Relaxed structures: K2Ge2Se5

In K2Ge2Se5, every K atom was replaced by Na, Rb or Cs. Each began in the structure of K2Ge2Se5, and the atoms and the lattice relaxed within its symmetry.

K2Ge2Se5 (P21/c), relaxed in HSE06 (our DFT code):
{"group": "P2_1/c", "cell": {"a": 10.203, "b": 9.973, "c": 23.889, "beta": 93.83}, "sites": [["Ge", "4e", 0.0484, 0.2318, 0.6228], ["Ge", "4e", 0.1646, 0.0787, 0.378], ["Ge", "4e", 0.2672, 0.7275, 0.968], ["Ge", "4e", 0.2736, 0.7489, 0.8085], ["K", "4e", 0.1601, 0.6261, 0.6541], ["K", "4e", 0.3109, 0.1151, 0.9945], ["K", "4e", 0.3228, 0.1583, 0.7582], ["K", "4e", 0.4279, 0.0064, 0.6039], ["Se", "4e", 0.0489, 0.6915, 0.4644], ["Se", "4e", 0.0527, 0.6762, 0.2987], ["Se", "4e", 0.0557, 0.5051, 0.1279], ["Se", "4e", 0.1655, 0.1943, 0.8725], ["Se", "4e", 0.2626, 0.1995, 0.1295], ["Se", "4e", 0.2783, 0.0109, 0.4646], ["Se", "4e", 0.2849, 0.5098, 0.8036], ["Se", "4e", 0.3764, 0.6973, 0.5485], ["Se", "4e", 0.3829, 0.6752, 0.2346], ["Se", "4e", 0.3844, 0.6786, 0.3942]]}

K2Ge2Se5 (P21/c), relaxed in PBEsol (our DFT code):
{"group": "P2_1/c", "cell": {"a": 9.966, "b": 9.775, "c": 23.424, "beta": 94.04}, "sites": [["Ge", "4e", 0.0546, 0.2355, 0.6253], ["Ge", "4e", 0.1598, 0.0839, 0.3767], ["Ge", "4e", 0.2657, 0.7293, 0.969], ["Ge", "4e", 0.2752, 0.7493, 0.8062], ["K", "4e", 0.1646, 0.6238, 0.6553], ["K", "4e", 0.3108, 0.1165, 0.9956], ["K", "4e", 0.3157, 0.149, 0.7583], ["K", "4e", 0.4318, 0.0062, 0.6039], ["Se", "4e", 0.0422, 0.6855, 0.4645], ["Se", "4e", 0.049, 0.6714, 0.294], ["Se", "4e", 0.0659, 0.5067, 0.1316], ["Se", "4e", 0.1601, 0.1839, 0.8729], ["Se", "4e", 0.2742, 0.0147, 0.466], ["Se", "4e", 0.2753, 0.1966, 0.1319], ["Se", "4e", 0.2861, 0.5043, 0.8012], ["Se", "4e", 0.3798, 0.6938, 0.551], ["Se", "4e", 0.387, 0.6744, 0.3941], ["Se", "4e", 0.3927, 0.676, 0.2318]]}

K2Ge2Se5 (P21/c), relaxed in r2SCAN (our DFT code):
{"group": "P2_1/c", "cell": {"a": 10.106, "b": 9.855, "c": 23.62, "beta": 94.32}, "sites": [["Ge", "4e", 0.0523, 0.233, 0.6239], ["Ge", "4e", 0.1614, 0.0829, 0.3784], ["Ge", "4e", 0.2659, 0.7283, 0.9701], ["Ge", "4e", 0.2743, 0.7485, 0.808], ["K", "4e", 0.1608, 0.6249, 0.6562], ["K", "4e", 0.3127, 0.1173, 0.9963], ["K", "4e", 0.3171, 0.1537, 0.7592], ["K", "4e", 0.4294, 0.0063, 0.6051], ["Se", "4e", 0.045, 0.6892, 0.4651], ["Se", "4e", 0.0506, 0.6753, 0.2964], ["Se", "4e", 0.0613, 0.5074, 0.1289], ["Se", "4e", 0.1625, 0.1876, 0.8737], ["Se", "4e", 0.2681, 0.1974, 0.1318], ["Se", "4e", 0.2767, 0.0137, 0.4666], ["Se", "4e", 0.2829, 0.5056, 0.8031], ["Se", "4e", 0.3774, 0.6949, 0.5515], ["Se", "4e", 0.3842, 0.6769, 0.3956], ["Se", "4e", 0.3881, 0.6761, 0.2345]]}

K2Ge2Se5 (P21/c), relaxed in r2SCAN+rVV10 (our DFT code):
{"group": "P2_1/c", "cell": {"a": 9.968, "b": 9.693, "c": 23.212, "beta": 94.73}, "sites": [["Ge", "4e", 0.0559, 0.2333, 0.6241], ["Ge", "4e", 0.1576, 0.0888, 0.3796], ["Ge", "4e", 0.2643, 0.7272, 0.9732], ["Ge", "4e", 0.2748, 0.7469, 0.8082], ["K", "4e", 0.1631, 0.6238, 0.6581], ["K", "4e", 0.312, 0.1474, 0.7602], ["K", "4e", 0.3165, 0.1177, 0.9981], ["K", "4e", 0.4325, 0.0078, 0.6064], ["Se", "4e", 0.0404, 0.6887, 0.4672], ["Se", "4e", 0.0482, 0.675, 0.2947], ["Se", "4e", 0.0678, 0.511, 0.1289], ["Se", "4e", 0.1586, 0.1782, 0.8752], ["Se", "4e", 0.2743, 0.1952, 0.1339], ["Se", "4e", 0.275, 0.0185, 0.4694], ["Se", "4e", 0.2804, 0.5001, 0.8031], ["Se", "4e", 0.3798, 0.6939, 0.5555], ["Se", "4e", 0.3837, 0.676, 0.3978], ["Se", "4e", 0.3945, 0.6784, 0.2349]]}

K2Ge2Se5 (P21/c), relaxed in vdW-DF-C09 (SIESTA):
{"group": "P2_1/c", "cell": {"a": 9.966, "b": 9.682, "c": 23.133, "beta": 94.34}, "sites": [["Ge", "4e", 0.0621, 0.2306, 0.6245], ["Ge", "4e", 0.1529, 0.0983, 0.3796], ["Ge", "4e", 0.2601, 0.7259, 0.9753], ["Ge", "4e", 0.2736, 0.7442, 0.8061], ["K", "4e", 0.1649, 0.6168, 0.6589], ["K", "4e", 0.3083, 0.1362, 0.7597], ["K", "4e", 0.3188, 0.1168, 0.9984], ["K", "4e", 0.4432, 0.008, 0.6046], ["Se", "4e", 0.0317, 0.6878, 0.4694], ["Se", "4e", 0.0424, 0.6761, 0.2909], ["Se", "4e", 0.0773, 0.5189, 0.1299], ["Se", "4e", 0.1558, 0.163, 0.876], ["Se", "4e", 0.2703, 0.0253, 0.472], ["Se", "4e", 0.2811, 0.0084, 0.3014], ["Se", "4e", 0.2859, 0.1976, 0.135], ["Se", "4e", 0.3818, 0.6745, 0.3978], ["Se", "4e", 0.3823, 0.6913, 0.5582], ["Se", "4e", 0.401, 0.6833, 0.2314]]}

Na2Ge2Se5 (P21/c), relaxed in PBEsol (our DFT code):
{"group": "P2_1/c", "cell": {"a": 9.495, "b": 9.588, "c": 22.242, "beta": 90.66}, "sites": [["Ge", "4e", 0.0971, 0.1905, 0.3779], ["Ge", "4e", 0.1841, 0.0793, 0.6226], ["Ge", "4e", 0.2356, 0.7496, 0.0302], ["Ge", "4e", 0.2461, 0.7296, 0.7007], ["Na", "4e", 0.0432, 0.5593, 0.3893], ["Na", "4e", 0.363, 0.1386, 0.0022], ["Na", "4e", 0.3728, 0.181, 0.2472], ["Na", "4e", 0.4241, 0.558, 0.898], ["Se", "4e", 0.001, 0.1808, 0.7941], ["Se", "4e", 0.0128, 0.2114, 0.9703], ["Se", "4e", 0.0627, 0.5535, 0.8703], ["Se", "4e", 0.241, 0.1868, 0.1235], ["Se", "4e", 0.2835, 0.505, 0.0307], ["Se", "4e", 0.2994, 0.5276, 0.2067], ["Se", "4e", 0.3319, 0.6525, 0.4452], ["Se", "4e", 0.3342, 0.2393, 0.3796], ["Se", "4e", 0.3465, 0.6352, 0.6115], ["Se", "4e", 0.3902, 0.6215, 0.7696]]}

Na2Ge2Se5 (P21/c), relaxed in r2SCAN (our DFT code):
{"group": "P2_1/c", "cell": {"a": 9.619, "b": 9.773, "c": 22.401, "beta": 91.57}, "sites": [["Ge", "4e", 0.0943, 0.1994, 0.3802], ["Ge", "4e", 0.1923, 0.0624, 0.6252], ["Ge", "4e", 0.236, 0.7433, 0.5308], ["Ge", "4e", 0.2433, 0.7134, 0.6996], ["Na", "4e", 0.0277, 0.5701, 0.3913], ["Na", "4e", 0.3618, 0.1399, 0.0063], ["Na", "4e", 0.3855, 0.1945, 0.2514], ["Na", "4e", 0.3967, 0.5634, 0.8986], ["Se", "4e", 0.0011, 0.1685, 0.798], ["Se", "4e", 0.0095, 0.2062, 0.9714], ["Se", "4e", 0.0517, 0.5381, 0.8723], ["Se", "4e", 0.2481, 0.2099, 0.1282], ["Se", "4e", 0.2908, 0.5189, 0.0347], ["Se", "4e", 0.2953, 0.55, 0.2095], ["Se", "4e", 0.3265, 0.6492, 0.446], ["Se", "4e", 0.3288, 0.2363, 0.3834], ["Se", "4e", 0.3413, 0.6246, 0.611], ["Se", "4e", 0.3817, 0.6075, 0.7695]]}

Na2Ge2Se5 (P21/c), relaxed in r2SCAN+rVV10 (our DFT code):
{"group": "P2_1/c", "cell": {"a": 9.53, "b": 9.662, "c": 21.901, "beta": 90.86}, "sites": [["Ge", "4e", 0.0981, 0.1979, 0.3794], ["Ge", "4e", 0.1862, 0.0671, 0.6261], ["Ge", "4e", 0.2351, 0.7463, 0.5285], ["Ge", "4e", 0.241, 0.7152, 0.7011], ["Na", "4e", 0.0412, 0.571, 0.3865], ["Na", "4e", 0.3595, 0.1348, 0.0069], ["Na", "4e", 0.3865, 0.1935, 0.25], ["Na", "4e", 0.4159, 0.556, 0.9005], ["Se", "4e", 0.0053, 0.1707, 0.7949], ["Se", "4e", 0.0118, 0.2071, 0.9728], ["Se", "4e", 0.0594, 0.5428, 0.8709], ["Se", "4e", 0.2414, 0.2025, 0.1292], ["Se", "4e", 0.287, 0.5123, 0.0328], ["Se", "4e", 0.2929, 0.5457, 0.2114], ["Se", "4e", 0.3315, 0.6518, 0.4424], ["Se", "4e", 0.3337, 0.2416, 0.3826], ["Se", "4e", 0.3413, 0.6275, 0.6102], ["Se", "4e", 0.3826, 0.6075, 0.7708]]}

Na2Ge2Se5 (P21/c), relaxed in vdW-DF-C09 (SIESTA):
{"group": "P2_1/c", "cell": {"a": 9.62, "b": 9.625, "c": 21.839, "beta": 90.25}, "sites": [["Ge", "4e", 0.1001, 0.1909, 0.6235], ["Ge", "4e", 0.1761, 0.087, 0.3761], ["Ge", "4e", 0.2346, 0.748, 0.9731], ["Ge", "4e", 0.2434, 0.7325, 0.2956], ["Na", "4e", 0.0615, 0.5626, 0.6217], ["Na", "4e", 0.3605, 0.1338, 0.9974], ["Na", "4e", 0.3771, 0.1727, 0.7555], ["Na", "4e", 0.4366, 0.5452, 0.0989], ["Se", "4e", 0.005, 0.1829, 0.2119], ["Se", "4e", 0.0135, 0.2049, 0.0282], ["Se", "4e", 0.072, 0.5581, 0.1304], ["Se", "4e", 0.23, 0.1752, 0.8752], ["Se", "4e", 0.2799, 0.0017, 0.4719], ["Se", "4e", 0.2928, 0.5205, 0.7891], ["Se", "4e", 0.3377, 0.2455, 0.6226], ["Se", "4e", 0.3407, 0.6539, 0.5602], ["Se", "4e", 0.3472, 0.6396, 0.3886], ["Se", "4e", 0.3936, 0.6255, 0.2266]]}

Rb2Ge2Se5 (P21/c), relaxed in PBEsol (our DFT code):
{"group": "P2_1/c", "cell": {"a": 10.065, "b": 10.118, "c": 24.192, "beta": 93.58}, "sites": [["Ge", "4e", 0.0489, 0.2483, 0.6261], ["Ge", "4e", 0.1588, 0.0661, 0.3756], ["Ge", "4e", 0.2669, 0.7329, 0.966], ["Ge", "4e", 0.2823, 0.7466, 0.3082], ["Rb", "4e", 0.1692, 0.6341, 0.658], ["Rb", "4e", 0.2996, 0.1496, 0.7569], ["Rb", "4e", 0.3011, 0.1157, 0.9942], ["Rb", "4e", 0.4237, 0.0094, 0.603], ["Se", "4e", 0.0479, 0.6777, 0.4608], ["Se", "4e", 0.0599, 0.6646, 0.2962], ["Se", "4e", 0.063, 0.0141, 0.633], ["Se", "4e", 0.1554, 0.2099, 0.8731], ["Se", "4e", 0.2669, 0.1867, 0.1324], ["Se", "4e", 0.2672, 0.0026, 0.4629], ["Se", "4e", 0.2873, 0.5163, 0.8026], ["Se", "4e", 0.377, 0.6981, 0.5464], ["Se", "4e", 0.3913, 0.676, 0.3939], ["Se", "4e", 0.401, 0.6723, 0.2369]]}

Rb2Ge2Se5 (P21/c), relaxed in r2SCAN (our DFT code):
{"group": "P2_1/c", "cell": {"a": 10.227, "b": 10.21, "c": 24.38, "beta": 94.18}, "sites": [["Ge", "4e", 0.0465, 0.246, 0.6243], ["Ge", "4e", 0.1607, 0.0643, 0.3769], ["Ge", "4e", 0.2684, 0.732, 0.9674], ["Ge", "4e", 0.2792, 0.7453, 0.31], ["Rb", "4e", 0.1641, 0.6353, 0.6581], ["Rb", "4e", 0.3025, 0.1151, 0.9943], ["Rb", "4e", 0.3042, 0.1563, 0.7572], ["Rb", "4e", 0.421, 0.0105, 0.6045], ["Se", "4e", 0.0515, 0.6825, 0.4621], ["Se", "4e", 0.0582, 0.0137, 0.6309], ["Se", "4e", 0.0594, 0.6661, 0.2991], ["Se", "4e", 0.159, 0.2145, 0.873], ["Se", "4e", 0.2594, 0.1867, 0.1313], ["Se", "4e", 0.2714, 0.0015, 0.4632], ["Se", "4e", 0.2827, 0.52, 0.8041], ["Se", "4e", 0.3767, 0.6996, 0.5473], ["Se", "4e", 0.3876, 0.6765, 0.3956], ["Se", "4e", 0.3935, 0.6712, 0.2395]]}

Rb2Ge2Se5 (P21/c), relaxed in r2SCAN+rVV10 (our DFT code):
{"group": "P2_1/c", "cell": {"a": 10.07, "b": 10.008, "c": 23.967, "beta": 94.42}, "sites": [["Ge", "4e", 0.0506, 0.2475, 0.6253], ["Ge", "4e", 0.157, 0.0701, 0.378], ["Ge", "4e", 0.2655, 0.7326, 0.97], ["Ge", "4e", 0.2808, 0.7468, 0.31], ["Rb", "4e", 0.1665, 0.6361, 0.6602], ["Rb", "4e", 0.297, 0.1484, 0.7584], ["Rb", "4e", 0.3074, 0.1186, 0.9969], ["Rb", "4e", 0.424, 0.0113, 0.6059], ["Se", "4e", 0.0458, 0.6794, 0.4633], ["Se", "4e", 0.058, 0.665, 0.2968], ["Se", "4e", 0.0647, 0.0105, 0.6312], ["Se", "4e", 0.1554, 0.2045, 0.8752], ["Se", "4e", 0.2665, 0.184, 0.1344], ["Se", "4e", 0.2685, 0.0053, 0.4659], ["Se", "4e", 0.2809, 0.5139, 0.804], ["Se", "4e", 0.377, 0.6973, 0.551], ["Se", "4e", 0.3871, 0.6743, 0.3974], ["Se", "4e", 0.4026, 0.6737, 0.2399]]}

Rb2Ge2Se5 (P21/c), relaxed in vdW-DF-C09 (SIESTA):
{"group": "P2_1/c", "cell": {"a": 10.078, "b": 9.982, "c": 23.919, "beta": 94.48}, "sites": [["Ge", "4e", 0.056, 0.2465, 0.6268], ["Ge", "4e", 0.1534, 0.0787, 0.3776], ["Ge", "4e", 0.2635, 0.7333, 0.9712], ["Ge", "4e", 0.2799, 0.749, 0.3075], ["Rb", "4e", 0.1681, 0.6318, 0.6595], ["Rb", "4e", 0.2966, 0.139, 0.7595], ["Rb", "4e", 0.3098, 0.1205, 0.9989], ["Rb", "4e", 0.432, 0.0115, 0.605], ["Se", "4e", 0.0397, 0.6753, 0.464], ["Se", "4e", 0.0526, 0.6654, 0.2923], ["Se", "4e", 0.0727, 0.004, 0.6324], ["Se", "4e", 0.1539, 0.1902, 0.8764], ["Se", "4e", 0.2665, 0.0101, 0.4676], ["Se", "4e", 0.2776, 0.1859, 0.1371], ["Se", "4e", 0.2812, 0.5058, 0.8019], ["Se", "4e", 0.3814, 0.6936, 0.5533], ["Se", "4e", 0.3866, 0.6707, 0.3967], ["Se", "4e", 0.4081, 0.6774, 0.2363]]}

Cs2Ge2Se5 (P21/c), relaxed in PBEsol (our DFT code):
{"group": "P2_1/c", "cell": {"a": 10.212, "b": 10.636, "c": 24.841, "beta": 93.44}, "sites": [["Cs", "4e", 0.1652, 0.6387, 0.6593], ["Cs", "4e", 0.2939, 0.1141, 0.9927], ["Cs", "4e", 0.2952, 0.1489, 0.757], ["Cs", "4e", 0.4151, 0.0115, 0.6024], ["Ge", "4e", 0.0438, 0.2437, 0.1269], ["Ge", "4e", 0.1609, 0.044, 0.3746], ["Ge", "4e", 0.2684, 0.7382, 0.9635], ["Ge", "4e", 0.2861, 0.7416, 0.3098], ["Se", "4e", 0.0531, 0.6741, 0.4577], ["Se", "4e", 0.0575, 0.0333, 0.6339], ["Se", "4e", 0.0674, 0.6614, 0.2982], ["Se", "4e", 0.1584, 0.2432, 0.8732], ["Se", "4e", 0.258, 0.1811, 0.133], ["Se", "4e", 0.2638, 0.5144, 0.9603], ["Se", "4e", 0.288, 0.5331, 0.8035], ["Se", "4e", 0.3736, 0.7006, 0.5429], ["Se", "4e", 0.394, 0.6766, 0.3936], ["Se", "4e", 0.4023, 0.6704, 0.2402]]}

Cs2Ge2Se5 (P21/c), relaxed in r2SCAN (our DFT code):
{"group": "P2_1/c", "cell": {"a": 10.406, "b": 10.766, "c": 25.136, "beta": 94.11}, "sites": [["Cs", "4e", 0.1607, 0.6407, 0.6589], ["Cs", "4e", 0.2952, 0.1153, 0.9932], ["Cs", "4e", 0.2975, 0.1531, 0.7578], ["Cs", "4e", 0.4126, 0.0123, 0.6039], ["Ge", "4e", 0.0407, 0.2452, 0.1258], ["Ge", "4e", 0.1622, 0.0414, 0.3758], ["Ge", "4e", 0.2692, 0.738, 0.9642], ["Ge", "4e", 0.2831, 0.7409, 0.3115], ["Se", "4e", 0.0525, 0.0342, 0.6326], ["Se", "4e", 0.0566, 0.6779, 0.4581], ["Se", "4e", 0.0678, 0.6624, 0.3008], ["Se", "4e", 0.1613, 0.249, 0.8735], ["Se", "4e", 0.2494, 0.1809, 0.1327], ["Se", "4e", 0.2668, 0.5169, 0.9602], ["Se", "4e", 0.2828, 0.5365, 0.8051], ["Se", "4e", 0.3726, 0.702, 0.5429], ["Se", "4e", 0.3895, 0.6771, 0.3949], ["Se", "4e", 0.3961, 0.6706, 0.2433]]}

Cs2Ge2Se5 (P21/c), relaxed in r2SCAN+rVV10 (our DFT code):
{"group": "P2_1/c", "cell": {"a": 10.234, "b": 10.558, "c": 24.651, "beta": 94.35}, "sites": [["Cs", "4e", 0.1603, 0.6409, 0.6596], ["Cs", "4e", 0.2936, 0.1435, 0.7601], ["Cs", "4e", 0.301, 0.12, 0.997], ["Cs", "4e", 0.4156, 0.012, 0.6055], ["Ge", "4e", 0.0457, 0.2435, 0.1278], ["Ge", "4e", 0.1596, 0.0454, 0.3765], ["Ge", "4e", 0.2662, 0.7409, 0.9659], ["Ge", "4e", 0.2845, 0.7423, 0.3104], ["Se", "4e", 0.0506, 0.6722, 0.458], ["Se", "4e", 0.0585, 0.0314, 0.6333], ["Se", "4e", 0.0658, 0.6615, 0.2973], ["Se", "4e", 0.1605, 0.2414, 0.8763], ["Se", "4e", 0.258, 0.1792, 0.1371], ["Se", "4e", 0.2639, 0.5157, 0.9626], ["Se", "4e", 0.2815, 0.5311, 0.8042], ["Se", "4e", 0.3719, 0.6985, 0.5463], ["Se", "4e", 0.3893, 0.6736, 0.3955], ["Se", "4e", 0.4046, 0.674, 0.2422]]}

Cs2Ge2Se5 (P21/c), relaxed in vdW-DF-C09 (SIESTA):
{"group": "P2_1/c", "cell": {"a": 10.209, "b": 10.426, "c": 24.624, "beta": 94.57}, "sites": [["Cs", "4e", 0.1634, 0.6389, 0.6591], ["Cs", "4e", 0.2925, 0.1364, 0.7616], ["Cs", "4e", 0.3046, 0.1242, 0.0004], ["Cs", "4e", 0.4235, 0.0125, 0.6051], ["Ge", "4e", 0.0524, 0.2448, 0.1296], ["Ge", "4e", 0.1557, 0.0568, 0.3762], ["Ge", "4e", 0.2641, 0.741, 0.9672], ["Ge", "4e", 0.2837, 0.7448, 0.3081], ["Se", "4e", 0.0439, 0.6678, 0.4583], ["Se", "4e", 0.0596, 0.6619, 0.2927], ["Se", "4e", 0.0677, 0.0224, 0.6347], ["Se", "4e", 0.1591, 0.2226, 0.8779], ["Se", "4e", 0.2621, 0.5083, 0.9643], ["Se", "4e", 0.2709, 0.1803, 0.1408], ["Se", "4e", 0.2812, 0.5205, 0.8021], ["Se", "4e", 0.3761, 0.6949, 0.5488], ["Se", "4e", 0.3893, 0.6698, 0.3951], ["Se", "4e", 0.411, 0.6767, 0.2393]]}

Rb2Ge2Se5 (P21/c), held on the lattice of K2Ge2Se5, relaxed in HSE06 (our DFT code):
{"group": "P2_1/c", "cell": {"a": 10.209, "b": 9.975, "c": 23.884, "beta": 93.76}, "sites": [["Ge", "4e", 0.057, 0.2146, 0.6323], ["Ge", "4e", 0.1595, 0.0907, 0.3813], ["Ge", "4e", 0.2507, 0.7341, 0.9626], ["Ge", "4e", 0.2715, 0.7202, 0.8036], ["Rb", "4e", 0.1452, 0.6034, 0.6528], ["Rb", "4e", 0.3186, 0.11, 0.7693], ["Rb", "4e", 0.3315, 0.1456, 0.0088], ["Rb", "4e", 0.4292, 0.5143, 0.1074], ["Se", "4e", 0.0308, 0.6906, 0.4533], ["Se", "4e", 0.0515, 0.7034, 0.2889], ["Se", "4e", 0.062, 0.5222, 0.13], ["Se", "4e", 0.1702, 0.1832, 0.8852], ["Se", "4e", 0.264, 0.0041, 0.4662], ["Se", "4e", 0.2707, 0.2192, 0.1443], ["Se", "4e", 0.2783, 0.018, 0.304], ["Se", "4e", 0.3549, 0.6855, 0.543], ["Se", "4e", 0.374, 0.6879, 0.3876], ["Se", "4e", 0.3874, 0.7139, 0.2302]]}

Rb2Ge2Se5 (P21/c), held on the lattice of K2Ge2Se5, relaxed in PBEsol (our DFT code):
{"group": "P2_1/c", "cell": {"a": 9.965, "b": 9.771, "c": 23.416, "beta": 94.11}, "sites": [["Ge", "4e", 0.0662, 0.2186, 0.6352], ["Ge", "4e", 0.152, 0.0954, 0.3808], ["Ge", "4e", 0.2452, 0.7384, 0.964], ["Ge", "4e", 0.2716, 0.7197, 0.8018], ["Rb", "4e", 0.1491, 0.6012, 0.6547], ["Rb", "4e", 0.309, 0.1015, 0.7704], ["Rb", "4e", 0.3358, 0.1502, 0.0106], ["Rb", "4e", 0.4363, 0.5129, 0.1067], ["Se", "4e", 0.0197, 0.6828, 0.4529], ["Se", "4e", 0.0465, 0.6982, 0.2843], ["Se", "4e", 0.0753, 0.5241, 0.1338], ["Se", "4e", 0.165, 0.1738, 0.8877], ["Se", "4e", 0.2551, 0.0053, 0.4685], ["Se", "4e", 0.2755, 0.0243, 0.3018], ["Se", "4e", 0.2863, 0.2156, 0.1485], ["Se", "4e", 0.3548, 0.6816, 0.5463], ["Se", "4e", 0.374, 0.6836, 0.388], ["Se", "4e", 0.3981, 0.7146, 0.2291]]}

Rb2Ge2Se5 (P21/c), held on the lattice of K2Ge2Se5, relaxed in r2SCAN (our DFT code):
{"group": "P2_1/c", "cell": {"a": 10.104, "b": 9.851, "c": 23.609, "beta": 94.34}, "sites": [["Ge", "4e", 0.0634, 0.2167, 0.6337], ["Ge", "4e", 0.1546, 0.0938, 0.3822], ["Ge", "4e", 0.2465, 0.738, 0.9646], ["Ge", "4e", 0.2709, 0.7196, 0.8032], ["Rb", "4e", 0.1452, 0.6017, 0.6549], ["Rb", "4e", 0.3116, 0.1042, 0.771], ["Rb", "4e", 0.3374, 0.1513, 0.011], ["Rb", "4e", 0.4327, 0.514, 0.1082], ["Se", "4e", 0.0236, 0.6861, 0.4536], ["Se", "4e", 0.0481, 0.7012, 0.2867], ["Se", "4e", 0.0697, 0.5237, 0.131], ["Se", "4e", 0.1675, 0.1781, 0.8878], ["Se", "4e", 0.2594, 0.0038, 0.4686], ["Se", "4e", 0.2737, 0.022, 0.3037], ["Se", "4e", 0.279, 0.217, 0.1477], ["Se", "4e", 0.3528, 0.6813, 0.5462], ["Se", "4e", 0.3716, 0.6847, 0.3889], ["Se", "4e", 0.3931, 0.7161, 0.2308]]}

Rb2Ge2Se5 (P21/c), held on the lattice of K2Ge2Se5, relaxed in r2SCAN+rVV10 (our DFT code):
{"group": "P2_1/c", "cell": {"a": 9.966, "b": 9.691, "c": 23.215, "beta": 94.74}, "sites": [["Ge", "4e", 0.0686, 0.2192, 0.6339], ["Ge", "4e", 0.1496, 0.0968, 0.3831], ["Ge", "4e", 0.2429, 0.7403, 0.9672], ["Ge", "4e", 0.2702, 0.7198, 0.8032], ["Rb", "4e", 0.1466, 0.6017, 0.6566], ["Rb", "4e", 0.3061, 0.1006, 0.7718], ["Rb", "4e", 0.3422, 0.1535, 0.0121], ["Rb", "4e", 0.4372, 0.5115, 0.1085], ["Se", "4e", 0.0171, 0.6826, 0.4554], ["Se", "4e", 0.0447, 0.6984, 0.2852], ["Se", "4e", 0.0774, 0.525, 0.1314], ["Se", "4e", 0.1645, 0.1718, 0.8897], ["Se", "4e", 0.2551, 0.005, 0.471], ["Se", "4e", 0.2696, 0.0254, 0.3033], ["Se", "4e", 0.2869, 0.2133, 0.15], ["Se", "4e", 0.3537, 0.6792, 0.55], ["Se", "4e", 0.3693, 0.6812, 0.3905], ["Se", "4e", 0.3989, 0.717, 0.2313]]}

Rb2Ge2Se5 (P21/c), held on the lattice of K2Ge2Se5, relaxed in vdW-DF-C09 (SIESTA):
{"group": "P2_1/c", "cell": {"a": 9.975, "b": 9.687, "c": 23.137, "beta": 94.81}, "sites": [["Ge", "4e", 0.0778, 0.207, 0.6355], ["Ge", "4e", 0.1458, 0.1113, 0.3846], ["Ge", "4e", 0.2357, 0.7398, 0.9684], ["Ge", "4e", 0.266, 0.7074, 0.8002], ["Rb", "4e", 0.1414, 0.5852, 0.6549], ["Rb", "4e", 0.3081, 0.0834, 0.7731], ["Rb", "4e", 0.3515, 0.1573, 0.0149], ["Rb", "4e", 0.4486, 0.5163, 0.107], ["Se", "4e", 0.0036, 0.6864, 0.4559], ["Se", "4e", 0.0361, 0.7087, 0.2808], ["Se", "4e", 0.0875, 0.5426, 0.1323], ["Se", "4e", 0.1695, 0.1525, 0.893], ["Se", "4e", 0.2485, 0.0105, 0.4746], ["Se", "4e", 0.2674, 0.0428, 0.3018], ["Se", "4e", 0.3008, 0.2232, 0.1536], ["Se", "4e", 0.3524, 0.6745, 0.5521], ["Se", "4e", 0.3646, 0.6848, 0.389], ["Se", "4e", 0.3988, 0.7309, 0.2266]]}
